Relaxed structures: TiPBr

A uniaxial stress strained a sheet of TiPBr in its plane, at right angles to a shortest lattice vector. Positive strain is tensile. The atoms and the rest of the lattice relaxed, so that the only stress is the imposed one.

A sheet of TiPBr, relaxed in PBEsol (Quantum ESPRESSO):
6
Lattice="0 3.4994 0 -4.8142 0 0 0 0 18.4843" pbc="T T F"
Br -2.407 1.75 6.503
Ti -2.407 0 8.407
P 0 0 8.377
P -2.407 1.75 10.108
Ti 0 1.75 10.077
Br 0 0 11.982

A sheet of TiPBr, -3% uniaxial strain in its plane, at right angles to a shortest lattice vector, relaxed in PBEsol (Quantum ESPRESSO):
6
Lattice="0 3.5108 0 -4.6697 0 0 0 0 18.4843" pbc="T T F"
Br -2.335 1.755 6.496
Ti -2.335 0 8.405
P 0 0 8.371
P -2.335 1.755 10.113
Ti 0 1.755 10.079
Br 0 0 11.988

A sheet of TiPBr, -1.5% uniaxial strain in its plane, at right angles to a shortest lattice vector, relaxed in PBEsol (Quantum ESPRESSO):
6
Lattice="0 3.5055 0 -4.7419 0 0 0 0 18.4843" pbc="T T F"
Br -2.371 1.753 6.5
Ti -2.371 0 8.406
P 0 0 8.374
P -2.371 1.753 10.11
Ti 0 1.753 10.078
Br 0 0 11.985

A sheet of TiPBr, +1.5% uniaxial strain in its plane, at right angles to a shortest lattice vector, relaxed in PBEsol (Quantum ESPRESSO):
6
Lattice="0 3.4923 0 -4.8864 0 0 0 0 18.4843" pbc="T T F"
Br -2.443 1.746 6.505
Ti -2.443 0 8.409
P 0 0 8.379
P -2.443 1.746 10.105
Ti 0 1.746 10.075
Br 0 0 11.98

A sheet of TiPBr, +3% uniaxial strain in its plane, at right angles to a shortest lattice vector, relaxed in PBEsol (Quantum ESPRESSO):
6
Lattice="0 3.4871 0 -4.9586 0 0 0 0 18.4843" pbc="T T F"
Br -2.479 1.744 6.507
Ti -2.479 0 8.411
P 0 0 8.382
P -2.479 1.744 10.102
Ti 0 1.744 10.073
Br 0 0 11.977

A sheet of TiPBr, +3% uniaxial strain in its plane, at right angles to a shortest lattice vector, other dimensions held, relaxed in PBEsol (Quantum ESPRESSO):
6
Lattice="0 3.4996 0 -4.9586 0 0 0 0 18.4843" pbc="T T F"
Br -2.479 1.75 6.511
Ti -2.479 0 8.412
P 0 0 8.385
P -2.479 1.75 10.099
Ti 0 1.75 10.073
Br 0 0 11.973
